Relaxed structures: Cd2Ge2PBi2As

The As and Bi atoms of Cd2Ge2PBi2As were arranged in different patterns on the sites that they share. All patterns used one cell of 16 atoms with 6 of these sites, and the atoms and the lattice relaxed.

Cd2Ge2PBi2As (P1), relaxed in r2SCAN (VASP):
16
Lattice="6.7192 -3.169 0.1577 3.9672 3.1695 5.4992 -2.7537 -6.3411 5.3436" pbc="T T T"
Cd 4.985 -3.165 1.008
Bi 2.681 -1.509 1.404
Ge 0.541 -3.075 2.026
P 5.343 -4.981 2.829
Ge 3.428 -6.245 3.477
Ge 3.428 0.094 3.476
Bi 1.285 -4.682 4.096
Bi 8.005 -1.511 4.253
Cd 5.698 -3.164 4.648
As 3.965 -7.611 5.502
As 3.966 -1.271 5.501
Cd 2.232 -3.166 6.351
Bi 6.648 -4.68 6.904
Ge 4.507 -6.245 7.526
P 2.59 -4.983 8.171
Cd 2.945 -3.165 9.991

Cd2Ge2PBi2As (P1), relaxed in PBEsol (GPAW):
16
Lattice="6.6946 -3.1413 0.1925 3.9819 3.1419 5.469 -2.7162 -6.2893 5.282" pbc="T T T"
Cd 4.979 -3.14 1.051
Bi 2.695 -1.486 1.371
Ge 0.571 -3.05 2.01
P 5.337 -4.93 2.833
Ge 3.411 -6.196 3.465
Ge 3.413 0.09 3.463
Bi 1.285 -4.63 4.099
Bi 7.981 -1.485 4.289
Cd 5.694 -3.136 4.613
As 3.976 -7.575 5.476
As 3.978 -1.289 5.473
Cd 2.265 -3.143 6.33
Bi 6.675 -4.63 6.842
Ge 4.551 -6.195 7.482
P 2.623 -4.933 8.113
Cd 2.98 -3.139 9.892

Cd2Ge2PBi2As (P1), P1 order with 67% unlike pairs, relaxed in r2SCAN (VASP):
16
Lattice="6.5242 -3.0695 0.011 3.7846 3.1953 5.5991 -2.8762 -6.3088 5.5691" pbc="T T T"
Bi 2.518 -1.396 1.454
Ge 0.469 -3.011 2.259
P 5.1 -4.804 2.874
Ge 3.146 -5.999 3.498
Ge 3.215 0.288 3.507
As 1.221 -4.56 4.046
As 7.813 -1.343 4.067
Cd 5.803 -2.983 4.547
Bi 3.599 -7.641 5.642
Bi 3.667 -1.354 5.652
Cd 1.679 -3.428 6.404
Cd 8.272 -0.211 6.425
Bi 6.235 -4.487 7.044
Ge 4.185 -6.103 7.849
P 2.292 -4.826 8.453
Cd 2.995 -3.005 10.126

Cd2Ge2PBi2As (P1), P1 order with 67% unlike pairs, relaxed in PBEsol (GPAW):
16
Lattice="6.5028 -3.0462 0.0297 3.7859 3.166 5.5667 -2.845 -6.2487 5.5138" pbc="T T T"
Bi 2.53 -1.374 1.422
Ge 0.485 -2.979 2.232
P 5.092 -4.746 2.869
Ge 3.141 -5.955 3.483
Ge 3.205 0.275 3.495
As 1.221 -4.512 4.038
As 7.787 -1.328 4.08
Cd 5.798 -2.955 4.515
Bi 3.605 -7.602 5.612
Bi 3.669 -1.371 5.623
Cd 1.693 -3.401 6.369
Cd 8.26 -0.216 6.411
Bi 6.252 -4.438 6.977
Ge 4.207 -6.044 7.787
P 2.311 -4.764 8.394
Cd 3.017 -2.973 10.04

Cd2Ge2PBi2As (P1), P1 order with 50% unlike pairs, relaxed in PBEsol (GPAW):
16
Lattice="6.5801 -3.0897 0.1195 3.881 3.1538 5.5378 -2.7736 -6.2739 5.4165" pbc="T T T"
Cd 4.895 -3.112 1.113
Bi 2.599 -1.439 1.416
Ge 0.577 -3.088 2.225
P 5.22 -4.906 2.926
Ge 3.335 0.231 3.435
Ge 3.248 -6.136 3.551
As 1.267 -4.682 4.009
Bi 7.857 -1.263 4.237
Cd 5.751 -3.083 4.566
As 3.817 -7.517 5.574
Bi 3.695 -1.406 5.581
Cd 1.751 -3.499 6.263
Bi 6.501 -4.505 6.918
Ge 4.35 -6.036 7.525
P 2.472 -4.793 8.266
Cd 2.988 -2.977 10.03
